Computed properties of Al5N2Sb2P (Cm)

This crystal was modelled from Ga5N2As3 (Imm2; itself made from GaAs by substitution) by replacing Ga by Al, then replacing As by P, then replacing 66.7% of the P by Sb in an ordered pattern.

The geometry is from r2SCAN (our DFT code, 500 eV cutoff) under symmetry constraints. Single-point runs followed with the hybrid HSE06 (VASP). Values from PBEsol (our DFT code) and the machine-learned potential MACE-MPA-0 follow a separate relaxation.

Computing times, on virtual CPUs of a shared AMD EPYC server
Method | k-points | One run
r2SCAN (our DFT code) | 9×9×9 | 4 min on 1 CPU
PBEsol (our DFT code) | 9×9×9 | 2.1 min on 1 CPU
HISS (our DFT code) | 9×9×9 | 88 s on 12 CPUs
HSE06 (VASP) | 8×8×8 | not given
MACE-MPA-0 | n/a | under 1 s on 1 CPU
One run is the wall time to compute the 10-atom cell from scratch, at fixed geometry with those k-points, plus any analysis of its bands, orbitals and charges, which differs between methods. HSE06 (VASP) takes its exact exchange from every second k-point along each axis.

The formation energy's elemental references include orthorhombic P. HSE06 tends to make a metal's bands too wide and its moments too large, so a GGA is often nearer to measurement. The density of states is a broadened average over interpolated bands, and can be 20% or more from the value at the Fermi level itself.

The crystal is monoclinic, Cm (No. 8), with a = 19.456 Å, b = 3.592 Å, c = 5.385 Å, β = 105.9°. Its sites are N 2a (0.9039, 0, 0.658), 2a (0.0925, 0, 0.837); Al 2a (0.9990, 0, 0.894), 2a (0.1816, 0, 0.099), 2a (0.3925, 0, 0.472), 2a (0.5974, 0, 0.681), 2a (0.8291, 0, 0.826); P 2a (0.3035, 0, 0.068); Sb 2a (0.4966, 0, 0.248), 2a (0.7038, 0, 0.468).

At 0 K, r2SCAN finds no imaginary vibration at the zone centre, though MACE-MPA-0 finds it unstable, with imaginary vibration in a supercell of 80 atoms (down to 42i cm⁻¹).

Method | Formation energy (eV/atom) | Volume per atom (Å³) | Bulk modulus (GPa) | Density of states within 0.4 eV of E_F (states/eV per atom)
r2SCAN | −0.516 | 18.10 | n/a | 0.16
HSE06 | n/a | n/a | n/a | 0.12
PBEsol | −0.436 | 17.93 | n/a | 0.19
MACE-MPA-0 | −0.493 | 18.34 | 93 | n/a

It has no band gap in r2SCAN. It has none in HISS or HSE06 either.